Monoclinic Ti2WMoC4 from first principles

The starting structure is that of ZrMoC2 (R-3m), with half of the Mo replaced by W and Zr replaced by Ti in one ordered arrangement.

How was it computed?
VASP relaxed the cell in r2SCAN, with PBE PAW potentials (C, Ti_sv, Mo_sv, W_sv), a 520 eV cutoff, Gaussian smearing of 0.1 eV. A copy was also relaxed with PBE (VASP).

Computing times, on virtual CPUs of a shared server
Method | k-points | One run
r2SCAN (VASP) | 12×12×7 | not given
r2SCAN (GPAW) | 12×12×7 | 7.7 min on 8 CPUs
PBE (VASP) | 12×12×7 | not given
One run is the wall time to compute the 8-atom cell from scratch, at fixed geometry with those k-points, plus any analysis of its bands, orbitals and charges, which differs between methods.

The density of states is a broadened average over interpolated bands, and can be 20% or more from the value at the Fermi level itself. The formation energy's elemental references include diamond-cubic C. The k-mesh alone can make changes of about 3% in the density of states, so its trend here is hardly resolved.

Where are the atoms?
The crystal is monoclinic (C2/m). Its primitive cell in JSON:
{"lattice_angstrom": [[-5.3408, -0.0012, 0.0007], [-4.464, -2.9321, 0.0007], [0.8767, 0.2623, 5.2228]], "species": ["C", "C", "C", "C", "Ti", "Ti", "Mo", "W"], "fractional": [[0.3735, 0.3735, 0.1272], [0.1257, 0.1257, 0.378], [0.8743, 0.8743, 0.622], [0.6265, 0.6265, 0.8728], [0.748, 0.748, 0.2484], [0.252, 0.252, 0.7516], [0.0, 0.0, 0.0], [0.5, 0.5, 0.5]]}

What does the calculation predict?
Formation energy (eV/atom): r2SCAN gives −0.570, PBE gives −0.494
Volume per atom (Å³): r2SCAN gives 10.22, PBE gives 10.26
Density of states at E_F (states/eV per atom): r2SCAN gives 0.31, PBE gives 0.34

It has no band gap in r2SCAN, and the states at the Fermi level are mainly Mo d and Ti d.

What is known of its stability?
At 0 K, the machine-learned potential PET-MAD-S 1.6 finds it unstable, with imaginary vibration at the zone centre (down to 152i cm⁻¹).